Relaxed structures: FeSe

A uniaxial stress strained FeSe along [110]. Positive strain is tensile. The atoms and the rest of the lattice relaxed, so that the only stress is the imposed one.

FeSe (P4/nmm), -1.5% uniaxial strain along [110], relaxed in rev-vdW-DF2 (VASP) (doubtful):
{"group": "Cmme", "cell": {"a": 5.074, "b": 5.152, "c": 5.511}, "sites": [["Fe", "4a", 0.25, 0, 0], ["Se", "4g", 0, 0.25, 0.7423]]}

FeSe (P4/nmm), +1.5% uniaxial strain along [110], relaxed in rev-vdW-DF2 (VASP) (doubtful):
{"group": "Cmme", "cell": {"a": 5.152, "b": 5.228, "c": 5.425}, "sites": [["Fe", "4a", 0.25, 0, 0], ["Se", "4g", 0, 0.25, 0.2559]]}

FeSe (P4/nmm), +3% uniaxial strain along [110], relaxed in rev-vdW-DF2 (VASP) (doubtful):
{"group": "Cmme", "cell": {"a": 5.154, "b": 5.306, "c": 5.38}, "sites": [["Fe", "4a", 0.25, 0, 0], ["Se", "4g", 0, 0.25, 0.2552]]}

FeSe (P4/nmm), +3% uniaxial strain along [110], other dimensions held, relaxed in rev-vdW-DF2 (VASP) (doubtful):
{"group": "Cmme", "cell": {"a": 5.151, "b": 5.306, "c": 5.469}, "sites": [["Fe", "4a", 0.25, 0, 0], ["Se", "4g", 0, 0.25, 0.2516]]}
